Computed properties of HfZrTi2Se8 (C2/m)

The starting structure is that of HfSe2 (P-3m1), with 1/2 of the Hf replaced by Ti and 1/4 of the Hf replaced by Zr in one ordered arrangement.

The geometry is from r2SCAN+D3(BJ) (our DFT code, 500 eV cutoff) under symmetry constraints. Single-point runs followed with the hybrid HSE06+D3(BJ) (our DFT code). Values from rVV10 (our DFT code) follow a separate relaxation.

Computing times, on virtual CPUs of a shared AMD EPYC server
Method | k-points | One run
r2SCAN+D3(BJ) (our DFT code) | 6×6×5 | 1.7 min on 2 CPUs
r2SCAN+D3(BJ) (VASP) | 6×6×5 | not given
rVV10 (our DFT code) | 6×6×5 | 2.1 min on 1 CPU
MS-PBEl (VASP) | 6×6×5 | not given
r2SCAN+rVV10 (our DFT code) | 6×6×5 | 82 s on 2 CPUs
HSE06+D3(BJ) (our DFT code) | 3×3×3 | 1.8 min on 2 CPUs
One run is the wall time to compute the 12-atom cell from scratch, at fixed geometry with those k-points, plus any analysis of its bands, orbitals and charges, which differs between methods.

The density of states is a broadened average over interpolated bands, and can be 20% or more from the value at the Fermi level itself.

Monoclinic, C2/m (No. 12), with a = 12.201 Å, b = 7.322 Å, c = 8.797 Å, β = 133.9°
Ti 4f (1/4, 1/4, 1/2)
Se 8j (0.2167, 0.252, 0.177), 4i (0.0484, 0, 0.346), 4i (0.5476, 0, 0.343)
Zr 2a (0, 0, 0)
Hf 2b (0, 1/2, 0)

Property | Method and value
Band gap (eV) | r2SCAN+D3(BJ) gives 0.04, HSE06+D3(BJ) gives 0.41, rVV10 gives 0.00
Formation energy (eV/atom) | r2SCAN+D3(BJ) gives −1.415, rVV10 gives −1.173
Volume per atom (Å³) | r2SCAN+D3(BJ) gives 23.61, rVV10 gives 24.19
Bulk modulus (GPa) | rVV10 gives 37
Density of states within 0.4 eV of E_F (states/eV per atom) | rVV10 gives 0.30
Shear modulus (GPa) | rVV10 gives 23
Highest phonon at Γ (cm⁻¹) | rVV10 gives 261

The r2SCAN+D3(BJ) gap is so narrow that the bands may be crossed or inverted.

At 0 K, rVV10 finds it unstable, with imaginary vibration at the zone centre (down to 88i cm⁻¹).